Monoclinic MgZnBr4 from first principles

The starting structure is that of MgCl2 (P-3m1), with Cl replaced by Br and half of the Mg replaced by Zn in one ordered arrangement.

GPAW relaxed the cell in PBE+D3(BJ), with GPAW's PBE PAW data sets, plane waves to 550 eV, Gaussian smearing of 0.02 eV, D3(BJ) dispersion. That geometry also served for the hybrid HSE06+D3(BJ) (VASP). A copy was also relaxed with the machine-learned potential PET-MAD-S 1.6+D3(BJ).

Computing times, on virtual CPUs of a shared server
Method | k-points | One run
PBE+D3(BJ) (GPAW) | 4×7×4 | 96 s on 2 CPUs
GLLB-SC (GPAW) | 4×7×4 | 85 s on 2 CPUs
HSE06+D3(BJ) (VASP) | 3×4×2 | not given
PET-MAD-S 1.6+D3(BJ) | n/a | under 1 s on 1 CPU
One run is the wall time to compute the 6-atom cell from scratch, at fixed geometry with those k-points, plus any analysis of its bands, orbitals and charges, which differs between methods.

The formation energy's elemental references include the Br2 molecule.

The crystal is monoclinic (P2/m). Its primitive cell in POSCAR format:
MgZnBr4
1.0
6.2433 0 -0.005
0 3.7764 0
-0.0054 0 6.5447
Mg Zn Br
1 1 4
Direct
0 0 0
0 0.5 0.5
0.2423 0.5 0.1699
0.7614 0 0.3372
0.2386 0 0.6628
0.7577 0.5 0.8301

At 0 K, PBE+D3(BJ) in the program VASP finds no imaginary vibration at the zone centre, though PET-MAD-S 1.6+D3(BJ) finds almost no stiffness against one strain.

Band gap (eV): PBE+D3(BJ) gives 3.32, HSE06+D3(BJ) gives 4.62
Formation energy (eV/atom): PBE+D3(BJ) gives −1.384, PET-MAD-S 1.6+D3(BJ) gives −1.537
Volume per atom (Å³): PBE+D3(BJ) gives 25.72, PET-MAD-S 1.6+D3(BJ) gives 25.57
Harmonic-mean electron mass (m_e): PBE+D3(BJ) gives 0.349

In PBE+D3(BJ) the gap is indirect; the valence edge is mainly Br p; the conduction edge is mainly Zn s and Br p.